Computed properties of Cs2MgZnP2 (P-4m2)

Cs2MgZnP2 was modelled from Cs2MgCdP2 (P-4m2) by replacing Cd by Zn.

The geometry is from r2SCAN (VASP, 450 eV cutoff) under symmetry constraints. Single-point runs followed with the hybrid HSE06 (VASP). Values from PBEsol (VASP) and the machine-learned potential PET-OMat-S follow a separate relaxation.

Computing times, on virtual CPUs of a shared Intel Xeon server
Method | k-points | One run
r2SCAN (VASP) | 9×9×5 | not given
r2SCAN (GPAW) | 9×9×5 | 5.2 min on 4 CPUs
PBEsol (VASP) | 9×9×5 | not given
HLE17 (VASP) | 9×9×5 | not given
N12-SX (VASP) | 5×5×3 | not given
HSE06 (VASP) | 5×5×3 | not given
PET-OMat-S | n/a | under 1 s on 1 CPU
One run is the wall time to compute the 6-atom cell from scratch, at fixed geometry with those k-points, plus any analysis of its bands, orbitals and charges, which differs between methods.

The formation energy's elemental references include orthorhombic P.

Property | r2SCAN | HSE06 | PBEsol | PET-OMat-S
Band gap (eV) | 1.14 | 1.52 | 0.76 | n/a
Formation energy (eV/atom) | −0.639 | n/a | −0.530 | −0.518
Volume per atom (Å³) | 28.05 | n/a | 26.97 | 30.10
Bulk modulus (GPa) | n/a | n/a | n/a | 19
Harmonic-mean electron mass (m_e) | 0.277 | n/a | 0.254 | n/a

In r2SCAN the gap is direct; the valence edge is mainly P p.

At 0 K, PET-OMat-S finds no imaginary vibration in a supercell of 24 atoms.

Tetragonal, P-4m2 (No. 115), with a = 4.361 Å, c = 8.849 Å
Mg 1a (0, 0, 0)
P 2g (1/2, 0, 0.155)
Zn 1b (1/2, 1/2, 0)
Cs 2g (0, 1/2, 0.345)